Relaxed structures: RbCrCl3

One point defect at a time was put into RbCrCl3: Cl vacancy (site 3 of 3); H interstitial. The perfect cell has 40 atoms. Its lattice was held, and the atoms relaxed.

RbCrCl3 (C2/c), spin-polarized, not the ground state, relaxed in r2SCAN:
{"group": "C2/c", "cell": {"a": 12.223, "b": 7.024, "c": 12.745, "beta": 94.51}, "sites": [["Cl", "8f", 0.0767, 0.2021, 0.6425], ["Cl", "8f", 0.0828, 0.2752, 0.1467], ["Cl", "8f", 0.1651, 0.0177, 0.4136], ["Cr", "4a", 0, 0, 0], ["Cr", "4e", 0, 0.0412, 0.25], ["Rb", "8f", 0.1663, 0.4774, 0.8692]]}

RbCrCl3 (C2/c), spin-polarized, not the ground state, relaxed in PBEsol:
{"group": "C2/c", "cell": {"a": 12.078, "b": 6.923, "c": 12.526, "beta": 94.01}, "sites": [["Cl", "8f", 0.0761, 0.2023, 0.6417], ["Cl", "8f", 0.083, 0.2757, 0.1463], ["Cl", "8f", 0.165, 0.0175, 0.412], ["Cr", "4a", 0, 0, 0], ["Cr", "4e", 0, 0.0411, 0.25], ["Rb", "8f", 0.1667, 0.4784, 0.8701]]}

A neutral Cl vacancy (site 3 of 3) in RbCrCl3 (C2/c), 40-atom cell, spin-polarized, not the ground state, relaxed in r2SCAN:
39
Lattice="0 -7.0236 0 -6.1107 3.5118 0.0963 1.6041 0 -25.4386" pbc="T T T"
Cr 1.319 -3.45 -25.369
Cl 0.273 -1.714 -24.043
Cl 0.181 -5.114 -23.893
Rb -2.927 -3.396 -23.562
Cr 0.958 -3.413 -22.313
Cl -1.076 -3.377 -20.773
Cl -4.054 1.785 -20.733
Cl -4.043 -1.511 -20.564
Rb -0.906 0.163 -20.379
Cr 1.156 -3.309 -19.218
Cl 0.293 -1.576 -17.804
Cl 0.324 -4.989 -17.662
Rb -2.804 -3.34 -17.676
Cl -2.88 0.141 -17.093
Cr -4.94 0.051 -15.88
Cl -0.918 -3.538 -14.84
Rb -0.957 -0.063 -14.335
Cl -4.105 1.482 -14.086
Cl -4.05 -1.851 -13.985
Cr -5.153 -0.198 -12.676
Cl -0.155 -5.343 -11.44
Cl -0.067 -1.998 -11.393
Rb -3.222 -3.585 -11.213
Cl -3.303 -0.034 -10.562
Cr -5.401 0.112 -9.461
Cl -1.389 -3.255 -8.448
Rb -1.442 0.306 -7.86
Cl -4.615 -1.27 -7.605
Cl -4.536 2.066 -7.574
Cr -5.653 0.442 -6.24
Cl -0.663 -1.411 -5.047
Cl -0.556 -4.748 -4.9
Rb -3.731 -3.189 -4.792
Cl -3.797 0.319 -4.12
Cr -5.894 0.228 -3.007
Cl -1.909 -3.412 -2.017
Rb -1.947 0.109 -1.45
Cl -5.152 1.716 -1.235
Cl -5.076 -1.639 -0.906

A neutral Cl vacancy (site 3 of 3) in RbCrCl3 (C2/c), 40-atom cell, spin-polarized, not the ground state, relaxed in PBEsol:
39
Lattice="0 -6.923 0 -6.0388 3.4615 0.0674 1.4718 0 -25.008" pbc="T T T"
Cr 1.226 -3.453 -24.971
Cl 0.208 -1.733 -23.623
Cl 0.132 -5.051 -23.499
Rb -2.973 -3.372 -23.199
Cr 0.834 -3.35 -21.905
Cl -1.204 -3.32 -20.43
Cl -4.159 1.788 -20.402
Cl -4.145 -1.463 -20.291
Rb -1.053 0.163 -19.978
Cr 1.006 -3.252 -18.865
Cl 0.148 -1.547 -17.454
Cl 0.191 -4.937 -17.345
Rb -2.898 -3.299 -17.313
Cl -2.976 0.133 -16.856
Cr -5 0.046 -15.638
Cl -1.008 -3.496 -14.55
Rb -1.042 -0.049 -14.113
Cl -4.154 1.468 -13.894
Cl -4.083 -1.822 -13.784
Cr -5.159 -0.186 -12.49
Cl -0.203 -5.26 -11.235
Cl -0.111 -1.954 -11.195
Rb -3.227 -3.509 -11.027
Cl -3.303 -0.011 -10.439
Cr -5.366 0.129 -9.335
Cl -1.391 -3.188 -8.29
Rb -1.438 0.309 -7.764
Cl -4.572 -1.231 -7.527
Cl -4.491 2.064 -7.483
Cr -5.582 0.453 -6.17
Cl -0.635 -1.375 -4.942
Cl -0.533 -4.675 -4.836
Rb -3.657 -3.132 -4.751
Cl -3.729 0.322 -4.098
Cr -5.803 0.223 -3.002
Cl -1.863 -3.38 -1.978
Rb -1.885 0.066 -1.484
Cl -5.051 1.636 -1.201
Cl -4.998 -1.673 -0.949

A neutral H interstitial in RbCrCl3 (C2/c), 40-atom cell, spin-polarized, not the ground state, relaxed in r2SCAN:
41
Lattice="0 -7.0236 0 -6.1107 3.5118 0.0963 1.6041 0 -25.4386" pbc="T T T"
Cr -4.457 0.052 -25.283
Cl 0.521 -5.129 -24.111
Cl 0.599 -1.775 -23.991
Rb -2.567 -3.36 -23.816
Cl -2.608 0.168 -23.258
Cr 1.399 -3.275 -22.238
Cl -0.704 -3.211 -21.127
Rb -0.757 0.295 -20.536
Cl -3.905 -1.272 -20.412
Cl -3.852 2.088 -20.266
Cr 1.154 -3.115 -19.089
Cl 0.124 -4.88 -17.791
Cl 0.023 -1.517 -17.725
Rb -3.04 -3.282 -17.49
Cl -3.108 0.21 -17.013
Cr 0.962 -3.582 -15.916
Cl -1.131 -3.777 -14.843
Rb -1.087 -0.402 -14.613
Cl -4.215 -2.131 -14.167
Cl -4.339 1.17 -13.903
Cr 0.71 -4.176 -12.79
Cl -0.551 -5.952 -11.935
Rb -3.435 -3.927 -11.201
Cl -0.262 -2.604 -11.21
Cl -3.493 -0.468 -10.453
H 0.188 -5.094 -9.691
Cr -5.436 -0.143 -9.204
Cl -1.388 -3.382 -8.176
Rb -1.388 0.245 -8.006
Cl -4.62 1.956 -7.852
Cl -4.479 -1.257 -7.316
Cr -5.59 0.517 -6.151
Cl -0.566 -1.251 -5.079
Cl -0.511 -4.634 -4.785
Rb -3.657 -3.106 -4.67
Cl -3.726 0.486 -4.124
Cr -5.81 0.357 -2.978
Cl -1.805 -3.234 -1.971
Rb -1.859 0.184 -1.423
Cl -4.943 -1.578 -1.174
Cl -5.004 1.785 -1.196

A neutral H interstitial in RbCrCl3 (C2/c), 40-atom cell, spin-polarized, not the ground state, relaxed in PBEsol:
41
Lattice="0 -6.923 0 -6.0388 3.4615 0.0674 1.4718 0 -25.008" pbc="T T T"
Cr -4.516 0.054 -24.879
Cl 0.409 -5.057 -23.696
Cl 0.49 -1.744 -23.575
Rb -2.635 -3.307 -23.426
Cl -2.68 0.164 -22.907
Cr 1.285 -3.232 -21.864
Cl -0.788 -3.172 -20.758
Rb -0.841 0.28 -20.216
Cl -3.952 -1.265 -20.104
Cl -3.893 2.051 -19.962
Cr 1.055 -3.078 -18.776
Cl 0.043 -4.817 -17.492
Cl -0.059 -1.496 -17.439
Rb -3.084 -3.243 -17.214
Cl -3.151 0.202 -16.77
Cr 0.871 -3.525 -15.66
Cl -1.194 -3.712 -14.593
Rb -1.156 -0.382 -14.375
Cl -4.238 -2.099 -13.954
Cl -4.362 1.158 -13.712
Cr 0.637 -4.103 -12.586
Cl -0.598 -5.854 -11.723
Rb -3.448 -3.85 -11.028
Cl -0.3 -2.568 -11.023
Cl -3.488 -0.451 -10.308
H 0.152 -5.027 -9.533
Cr -5.401 -0.119 -9.065
Cl -1.404 -3.337 -8.025
Rb -1.402 0.234 -7.889
Cl -4.595 1.927 -7.718
Cl -4.466 -1.249 -7.217
Cr -5.553 0.498 -6.061
Cl -0.584 -1.24 -4.975
Cl -0.523 -4.58 -4.692
Rb -3.628 -3.067 -4.597
Cl -3.701 0.475 -4.083
Cr -5.757 0.352 -2.95
Cl -1.793 -3.187 -1.92
Rb -1.846 0.187 -1.415
Cl -4.889 -1.557 -1.183
Cl -4.956 1.764 -1.203
